Relaxed structures: Ca2LaY

Films of Ca2LaY with (110) faces were cut to different thicknesses. Each has the bulk's composition, and bare surfaces. The in-plane lattice was held at the bulk's, and all atoms relaxed.

Ca2LaY (P4mm), relaxed in PBEsol:
{"group": "P4mm", "cell": {"a": 3.708, "c": 10.569}, "sites": [["Ca", "1a", 0, 0, 0.9999], ["Ca", "1b", 0.5, 0.5, 0.7283], ["La", "1a", 0, 0, 0.4677], ["Y", "1b", 0.5, 0.5, 0.248]]}

The (110) surface of Ca2LaY (P4mm), 5.3 Å film, relaxed in r2SCAN:
8
Lattice="10.686 0 0 0 5.4087 0 0 0 15.6259" pbc="T T F"
Ca 2.867 0 6.392
Ca 0.04 2.704 6.46
Y 8.107 0 6.657
La 5.613 2.704 6.75
La 5.613 0 8.876
Y 8.107 2.704 8.969
Ca 0.04 0 9.166
Ca 2.867 2.704 9.234

The (110) surface of Ca2LaY (P4mm), 5.3 Å film, relaxed in PBEsol:
8
Lattice="10.5621 0 0 0 5.2455 0 0 0 15.6259" pbc="T T F"
Ca 2.87 0 6.429
Ca 0.007 2.623 6.485
Y 7.996 0 6.663
La 5.562 2.623 6.752
La 5.562 0 8.874
Y 7.996 2.623 8.963
Ca 0.007 0 9.141
Ca 2.87 2.623 9.197

The (110) surface of Ca2LaY (P4mm), 7.9 Å film, relaxed in r2SCAN:
12
Lattice="10.686 0 0 0 5.4087 0 0 0 18.2519" pbc="T T F"
Ca 2.914 0 6.283
Ca 10.662 2.704 6.331
La 5.651 2.704 6.74
Y 8.057 0 6.788
Ca 0.146 0 9.126
La 5.671 0 9.126
Ca 2.767 2.704 9.126
Y 8.102 2.704 9.126
Y 8.057 0 11.464
La 5.651 2.704 11.512
Ca 10.662 2.704 11.921
Ca 2.914 0 11.969

The (110) surface of Ca2LaY (P4mm), 7.9 Å film, relaxed in PBEsol:
12
Lattice="10.5621 0 0 0 5.2455 0 0 0 18.2519" pbc="T T F"
Ca 2.908 0 6.355
Ca 10.514 2.623 6.386
Y 7.943 0 6.818
La 5.604 2.623 6.762
Ca 0.109 0 9.126
La 5.603 0 9.126
Ca 2.779 2.623 9.126
Y 8.001 2.623 9.126
Y 7.943 0 11.434
La 5.604 2.623 11.49
Ca 2.908 0 11.897
Ca 10.514 2.623 11.866

The (110) surface of Ca2LaY (P4mm), 10.5 Å film, relaxed in r2SCAN:
16
Lattice="10.686 0 0 0 5.4087 0 0 0 20.8778" pbc="T T F"
Ca 2.956 0 6.259
Ca 10.63 2.704 6.282
Y 8.011 0 6.736
La 5.694 2.704 6.718
Ca 0.104 0 9.04
Ca 2.788 2.704 9.021
La 5.633 0 9.126
Y 8.124 2.704 9.146
Y 8.124 0 11.732
Ca 0.104 2.704 11.838
La 5.633 2.704 11.752
Ca 2.788 0 11.857
Y 8.011 2.704 14.142
La 5.694 0 14.16
Ca 10.63 0 14.596
Ca 2.956 2.704 14.619

The (110) surface of Ca2LaY (P4mm), 10.5 Å film, relaxed in PBEsol:
16
Lattice="10.5621 0 0 0 5.2455 0 0 0 20.8778" pbc="T T F"
Ca 2.947 0 6.354
Ca 10.486 2.623 6.378
Y 7.925 0 6.833
La 5.629 2.623 6.813
Ca 0.095 0 9.076
Ca 2.787 2.623 9.061
La 5.551 0 9.153
Y 8.012 2.623 9.196
Y 8.012 0 11.682
La 5.551 2.623 11.725
Ca 2.787 0 11.817
Ca 0.095 2.623 11.802
Y 7.925 2.623 14.045
La 5.629 0 14.065
Ca 10.486 0 14.5
Ca 2.947 2.623 14.523
